Relaxed structures: WSiO4

Films of WSiO4 with (110) faces were cut to different thicknesses. Each has the bulk's composition, and bare surfaces. Indices refer to the conventional cell of the ordered crystal (I41md). On the tetragonal axes of the simpler crystal in which W and Si aren't told apart, (110) is of the type {100}. The in-plane lattice was held at the bulk's, and all atoms relaxed.

The (110) surface of WSiO4 (I41md), 4.3 Å film, relaxed in PBEsol:
12
Lattice="5.2708 0.0001 0 -1.8273 4.9439 0 0 0 16.8572" pbc="T T F"
O -0.527 3.796 6.268
O 3.501 0.952 6.697
Si 2.144 0.083 7.031
O 1.045 1.266 7.512
W -0.864 2.454 7.727
O 0.674 3.808 8.239
O 3.31 3.808 8.618
W 1.771 2.454 9.13
O 3.68 1.266 9.345
Si 4.78 0.083 9.827
O 0.866 0.952 10.16
O 2.108 3.796 10.589

The (110) surface of WSiO4 (I41md), 6.5 Å film, relaxed in PBEsol:
18
Lattice="5.2708 0.0001 0 -1.8273 4.9439 0 0 0 19.0197" pbc="T T F"
O 2.543 1.113 6.418
O -1.021 3.966 6.582
Si 0.189 4.775 7.318
W 3.585 2.329 7.435
O 1.224 3.6 7.786
O 4.645 1.049 8.058
O 1.638 0.73 8.729
O 3.713 3.571 8.963
Si 0.183 0.262 9.51
W 1.917 2.753 9.51
O 2.062 4.721 10.057
O 0.117 1.79 10.291
O -0.626 4.72 10.962
O 2.952 2.396 11.233
W 0.942 4.17 11.585
Si 4.413 1.833 11.701
O 4.074 0.418 12.438
O 0.162 2.771 12.602

The (110) surface of WSiO4 (I41md), 8.7 Å film, relaxed in PBEsol:
24
Lattice="5.2708 0.0001 0 -1.8273 4.9439 0 0 0 21.1823" pbc="T T F"
O 2.53 0.997 6.406
O -1.048 3.809 6.49
Si 0.072 4.707 7.296
W 3.594 2.206 7.435
O 1.064 3.539 7.817
O 4.624 0.891 8.124
O 1.621 0.66 8.733
O 3.671 3.574 8.853
W 1.982 2.652 9.288
Si 0.144 0.235 9.611
O 0.29 1.888 10.251
O 2.118 4.504 10.268
O 3.031 2.033 10.914
O -0.624 4.36 10.932
Si -0.77 2.707 11.571
W 2.895 0.18 11.895
O 4.585 1.102 12.33
O 0.707 3.132 12.449
O 3.71 3.363 13.059
O 1.978 1.067 13.365
W 2.68 4.677 13.748
Si 0.985 2.235 13.887
O -0.134 1.337 14.692
O 1.616 3.469 14.777
